Computed properties of SbInPAs (R3m)

SbInPAs was derived from GaBPAs (R3m; itself made from Ga2PAs by substitution) by replacing Ga by Sb, then replacing B by In.

We optimised the atoms and lattice with plane-wave r2SCAN+rVV10 in VASP, keeping the symmetry. We then ran the hybrid HSE06 (VASP) and the hybrid HSEsol (VASP) on the result. For comparison we relaxed it with rev-vdW-DF2 (VASP).

Computing times, on virtual CPUs of a shared AMD EPYC server
Method | k-points | One run
r2SCAN+rVV10 (VASP) | 10×10×10 | 5.5 min on 2 CPUs
rev-vdW-DF2 (VASP) | 10×10×10 | 3.1 min on 1 CPU
r2SCAN-L (VASP) | 10×10×10 | 26 min on 1 CPU
r2SCAN (VASP) | 10×10×10 | 9 min on 1 CPU
HSEsol (VASP) | 8×8×8 | 12 min on 16 CPUs
HSE06 (VASP) | 8×8×8 | 13 min on 16 CPUs
One run is the wall time to compute the 4-atom cell from scratch, at fixed geometry with those k-points, plus any analysis of its bands, orbitals and charges, which differs between methods. HSEsol (VASP) takes its exact exchange from every second k-point along each axis. HSE06 (VASP) takes its exact exchange from every second k-point along each axis.

An atom moved by 0.8 Å as the cell relaxed, so its bonds may not be those that it was built with. The cell's proportions changed by 30% as it relaxed. A machine-learned potential finds that this structure, once disturbed, distorts and gains at least 126 meV per atom. The formation energy's elemental references include orthorhombic P. The Fermi velocity is from interpolated bands, which at times puts it 10 to 20% too low. HSE06 tends to make a metal's bands too wide and its moments too large, so a GGA is often nearer to measurement. HSEsol tends to make a metal's bands too wide and its moments too large, so a GGA is often nearer to measurement. HSEsol is HSE06's screened hybrid on PBEsol in place of PBE. The density of states is a broadened average over interpolated bands, and can be 20% or more from the value at the Fermi level itself.

The crystal is trigonal (R3m). Its primitive cell in fractional coordinates:
a, b, c = 4.072, 4.072, 8.757 Å; α, β, γ = 103.44°, 103.44°, 60°
In 0.9996 0.9996 0.9989
P 0.363 0.363 0.089
Sb 0.4992 0.4992 0.4976
As 0.8882 0.8882 0.6645

In r2SCAN+rVV10 it is unstable against its elements.

Property | Method and value
Formation energy (eV/atom) | r2SCAN+rVV10 gives 0.085, rev-vdW-DF2 gives 0.149
Volume per atom (Å³) | r2SCAN+rVV10 gives 30.29, rev-vdW-DF2 gives 30.39
Density of states at E_F (states/eV per atom) | r2SCAN+rVV10 gives 0.14, HSE06 gives 0.06, rev-vdW-DF2 gives 0.19, HSEsol gives 0.08
Mean Fermi velocity (10⁵ m/s) | rev-vdW-DF2 gives 4.3

It has no band gap in r2SCAN+rVV10. It has none in HSEsol or HSE06 either.